Relaxed structures: MgCd2S2Se

Films of MgCd2S2Se with (100) faces were cut to different thicknesses. Each has the bulk's composition, and bare surfaces. Indices refer to the conventional cell of the ordered crystal (Imm2). On the tetragonal axes of the simpler crystal in which Mg and Cd aren't told apart, (100) is of the type {100}. The in-plane lattice was held at the bulk's, and all atoms relaxed.

MgCd2S2Se (Imm2), relaxed in r2SCAN+SOC:
{"group": "Imm2", "cell": {"a": 4.169, "b": 4.182, "c": 17.605}, "sites": [["Cd", "2a", 0, 0, 0.3358], ["Cd", "2a", 0, 0, 0.6698], ["Mg", "2a", 0, 0, 0.9942], ["S", "2b", 0, 0.5, 0.4192], ["S", "2b", 0, 0.5, 0.7529], ["Se", "2b", 0, 0.5, 0.0782]]}

The (100) surface of MgCd2S2Se (Imm2), 4.1 Å film, relaxed in HSE06:
12
Lattice="17.6385 0 0 0 4.1855 0 0 0 15.0739" pbc="T T F"
Se 7.508 0 5.22
Mg 8.531 2.093 6.13
S 13.836 0 6.87
Cd 5.802 0 7.143
S 1.381 0 7.273
Cd 11.448 0 7.435
Cd 2.628 2.093 7.639
S 10.2 2.093 7.8
Cd 14.622 2.093 7.931
S 5.017 2.093 8.203
Mg 17.35 0 8.944
Se 16.327 2.093 9.854

The (100) surface of MgCd2S2Se (Imm2), 4.1 Å film, relaxed in PBEsol:
12
Lattice="17.462 0 0 0 4.1549 0 0 0 15.0739" pbc="T T F"
Se 7.425 0 5.222
Mg 8.429 2.077 6.198
S 13.708 0 6.85
Cd 5.735 0 7.137
S 1.379 0 7.207
Cd 11.343 0 7.454
Cd 2.612 2.077 7.62
S 10.11 2.077 7.867
Cd 14.466 2.077 7.937
S 4.977 2.077 8.223
Mg 17.16 0 8.875
Se 16.156 2.077 9.851

The (100) surface of MgCd2S2Se (Imm2), 4.1 Å film, relaxed in r2SCAN:
12
Lattice="17.6121 0 0 0 4.1812 0 0 0 15.0739" pbc="T T F"
Se 7.507 0 5.247
Mg 8.513 2.091 6.179
S 13.813 0 6.842
S 1.381 0 7.224
Cd 5.786 0 7.155
Cd 11.434 0 7.455
Cd 2.628 2.091 7.619
S 10.187 2.091 7.85
Cd 14.592 2.091 7.919
S 5.007 2.091 8.232
Mg 17.319 0 8.895
Se 16.314 2.091 9.827

The (100) surface of MgCd2S2Se (Imm2), 6.2 Å film, relaxed in HSE06:
18
Lattice="17.6385 0 0 0 4.1855 0 0 0 17.1478" pbc="T T F"
Se 7.465 0 6.264
S 13.161 0 6.379
S 1.517 0 6.483
Mg 8.696 2.093 6.81
Cd 14.389 2.093 6.82
Cd 2.754 2.093 6.887
Mg 0.238 0 8.574
Cd 6.14 0 8.574
Cd 11.853 0 8.574
S 4.626 2.093 8.574
S 10.354 2.093 8.574
Se 16.343 2.093 8.574
Cd 2.754 2.093 10.261
Mg 8.696 2.093 10.338
Cd 14.389 2.093 10.327
S 1.517 0 10.664
S 13.161 0 10.769
Se 7.465 0 10.884

The (100) surface of MgCd2S2Se (Imm2), 6.2 Å film, relaxed in PBEsol:
18
Lattice="17.462 0 0 0 4.1549 0 0 0 17.1478" pbc="T T F"
Se 7.359 0 6.245
S 13.004 0 6.373
S 1.518 0 6.473
Mg 8.604 2.077 6.821
Cd 2.733 2.077 6.941
Cd 14.21 2.077 6.873
Mg 0.26 0 8.574
Cd 6.122 0 8.574
Cd 11.751 0 8.574
S 4.623 2.077 8.574
S 10.272 2.077 8.574
Se 16.179 2.077 8.574
Cd 2.733 2.077 10.207
Mg 8.604 2.077 10.327
Cd 14.21 2.077 10.275
S 1.518 0 10.675
S 13.004 0 10.775
Se 7.359 0 10.902

The (100) surface of MgCd2S2Se (Imm2), 6.2 Å film, relaxed in r2SCAN:
18
Lattice="17.6121 0 0 0 4.1812 0 0 0 17.1478" pbc="T T F"
Se 7.46 0 6.251
S 13.121 0 6.369
S 1.517 0 6.487
Mg 8.688 2.091 6.798
Cd 14.343 2.091 6.844
Cd 2.756 2.091 6.911
Mg 0.235 0 8.574
Cd 6.163 0 8.574
Cd 11.834 0 8.574
S 4.648 2.091 8.574
S 10.334 2.091 8.574
Se 16.317 2.091 8.574
Cd 2.756 2.091 10.237
Mg 8.688 2.091 10.349
Cd 14.343 2.091 10.304
S 1.517 0 10.661
S 13.121 0 10.779
Se 7.46 0 10.897

The (100) surface of MgCd2S2Se (Imm2), 8.3 Å film, relaxed in HSE06:
24
Lattice="17.6385 0 0 0 4.1855 0 0 0 19.2216" pbc="T T F"
S 1.528 0 6.31
Se 7.621 0 6.3
S 13.02 0 6.411
Cd 2.697 2.093 6.876
Cd 14.237 2.093 6.91
Mg 8.74 2.093 7.077
Mg 0.134 0 8.283
Cd 6.037 0 8.377
S 4.562 2.093 8.544
Se 16.282 2.093 8.509
Cd 11.81 0 8.615
S 10.343 2.093 8.87
S 1.524 0 10.352
Cd 2.99 2.093 10.606
Se 7.462 0 10.712
S 13.381 0 10.678
Cd 14.856 2.093 10.845
Mg 8.953 2.093 10.939
Mg 17.559 0 12.144
Cd 5.418 0 12.311
Cd 11.516 0 12.346
S 4.201 2.093 12.811
S 10.348 2.093 12.912
Se 16.44 2.093 12.922

The (100) surface of MgCd2S2Se (Imm2), 8.3 Å film, relaxed in PBEsol:
24
Lattice="17.462 0 0 0 4.1549 0 0 0 19.2216" pbc="T T F"
S 1.532 0 6.282
Se 7.545 0 6.289
S 12.852 0 6.43
Cd 2.665 2.077 6.923
Cd 14.043 2.077 6.99
Mg 8.653 2.077 7.129
Mg 0.136 0 8.253
Cd 5.996 0 8.364
S 4.542 2.077 8.544
Se 16.107 2.077 8.53
Cd 11.706 0 8.649
S 10.264 2.077 8.917
S 1.533 0 10.305
Cd 2.975 2.077 10.573
Se 7.376 0 10.692
S 13.273 0 10.677
Cd 14.727 2.077 10.858
Mg 8.867 2.077 10.968
Mg 17.384 0 12.093
Cd 5.312 0 12.232
Cd 11.396 0 12.299
S 4.121 2.077 12.791
S 10.263 2.077 12.94
Se 16.276 2.077 12.933

The (100) surface of MgCd2S2Se (Imm2), 8.3 Å film, relaxed in r2SCAN:
24
Lattice="17.6121 0 0 0 4.1812 0 0 0 19.2216" pbc="T T F"
S 1.531 0 6.302
Se 7.631 0 6.296
S 12.962 0 6.408
Cd 2.693 2.091 6.898
Cd 14.173 2.091 6.944
Mg 8.749 2.091 7.075
Mg 0.125 0 8.266
Cd 6.054 0 8.376
S 4.577 2.091 8.545
Se 16.251 2.091 8.497
Cd 11.794 0 8.636
S 10.326 2.091 8.894
S 1.52 0 10.328
Cd 2.988 2.091 10.586
Se 7.445 0 10.725
S 13.383 0 10.677
Cd 14.86 2.091 10.846
Mg 8.931 2.091 10.955
Mg 17.555 0 12.146
Cd 5.367 0 12.277
Cd 11.499 0 12.324
S 4.156 2.091 12.813
S 10.337 2.091 12.919
Se 16.438 2.091 12.926

The (100) surface of MgCd2S2Se (Imm2), 10.4 Å film, relaxed in HSE06:
30
Lattice="17.6385 0 0 0 4.1855 0 0 0 21.2955" pbc="T T F"
Se 7.448 0 6.224
S 13.131 0 6.348
S 1.445 0 6.481
Cd 14.334 2.093 6.843
Cd 2.638 2.093 6.944
Mg 8.621 2.093 6.908
Cd 5.999 0 8.416
Mg 0.174 0 8.547
Cd 11.806 0 8.499
Se 16.312 2.093 8.533
S 4.526 2.093 8.575
S 10.334 2.093 8.601
S 1.517 0 10.648
Se 7.498 0 10.648
S 13.235 0 10.648
Cd 3.039 2.093 10.648
Mg 8.992 2.093 10.648
Cd 14.714 2.093 10.648
Mg 0.174 0 12.749
S 4.526 2.093 12.72
S 10.334 2.093 12.694
Cd 11.806 0 12.797
Se 16.312 2.093 12.763
Cd 5.999 0 12.88
Cd 2.638 2.093 14.351
Mg 8.621 2.093 14.387
Cd 14.334 2.093 14.452
S 1.445 0 14.815
S 13.131 0 14.948
Se 7.448 0 15.071

The (100) surface of MgCd2S2Se (Imm2), 10.4 Å film, relaxed in PBEsol:
30
Lattice="17.462 0 0 0 4.1549 0 0 0 21.2955" pbc="T T F"
Se 7.332 0 6.219
S 12.981 0 6.355
S 1.441 0 6.48
Mg 8.509 2.077 6.946
Cd 14.155 2.077 6.91
Cd 2.607 2.077 7.013
Cd 5.952 0 8.428
Cd 11.705 0 8.513
Mg 0.188 0 8.555
S 4.502 2.077 8.6
S 10.254 2.077 8.606
Se 16.144 2.077 8.55
S 1.527 0 10.648
Se 7.421 0 10.648
S 13.104 0 10.648
Cd 3.025 2.077 10.648
Mg 8.922 2.077 10.648
Cd 14.564 2.077 10.648
Mg 0.188 0 12.74
S 4.502 2.077 12.695
S 10.254 2.077 12.689
Se 16.144 2.077 12.745
Cd 11.705 0 12.783
Cd 5.952 0 12.868
Cd 2.607 2.077 14.283
Mg 8.509 2.077 14.35
Cd 14.155 2.077 14.385
S 1.441 0 14.815
S 12.981 0 14.941
Se 7.332 0 15.076

The (100) surface of MgCd2S2Se (Imm2), 10.4 Å film, relaxed in r2SCAN:
30
Lattice="17.6121 0 0 0 4.1812 0 0 0 21.2955" pbc="T T F"
Se 7.438 0 6.215
S 13.095 0 6.34
S 1.443 0 6.483
Mg 8.609 2.091 6.899
Cd 14.289 2.091 6.874
Cd 2.634 2.091 6.969
Cd 6.005 0 8.416
Mg 0.172 0 8.548
Cd 11.789 0 8.501
Se 16.289 2.091 8.536
S 4.534 2.091 8.583
S 10.317 2.091 8.6
S 1.515 0 10.648
Se 7.494 0 10.648
S 13.213 0 10.648
Cd 3.04 2.091 10.648
Mg 8.982 2.091 10.648
Cd 14.692 2.091 10.648
Mg 0.172 0 12.747
S 4.534 2.091 12.713
S 10.317 2.091 12.695
Cd 11.789 0 12.795
Se 16.289 2.091 12.76
Cd 6.005 0 12.88
Cd 2.634 2.091 14.327
Mg 8.609 2.091 14.396
Cd 14.289 2.091 14.421
S 1.443 0 14.813
S 13.095 0 14.956
Se 7.438 0 15.08

The (100) surface of MgCd2S2Se (Imm2), 10.4 Å film, relaxed in r2SCAN+SOC:
30
Lattice="17.6055 0 0 0 4.1818 0 0 0 21.2955" pbc="T T F"
Se 7.433 0 6.216
S 13.091 0 6.341
S 1.444 0 6.484
Mg 8.605 2.091 6.9
Cd 14.283 2.091 6.876
Cd 2.633 2.091 6.97
Cd 6.003 0 8.417
Mg 0.173 0 8.548
Cd 11.785 0 8.501
Se 16.282 2.091 8.537
S 4.533 2.091 8.584
S 10.314 2.091 8.6
S 1.515 0 10.648
Se 7.492 0 10.648
S 13.208 0 10.648
Cd 3.039 2.091 10.648
Mg 8.979 2.091 10.648
Cd 14.685 2.091 10.648
Mg 0.173 0 12.747
S 4.533 2.091 12.712
S 10.314 2.091 12.696
Cd 11.785 0 12.794
Se 16.282 2.091 12.759
Cd 6.003 0 12.879
Cd 2.633 2.091 14.325
Mg 8.605 2.091 14.396
Cd 14.283 2.091 14.42
S 1.444 0 14.812
S 13.091 0 14.955
Se 7.433 0 15.08
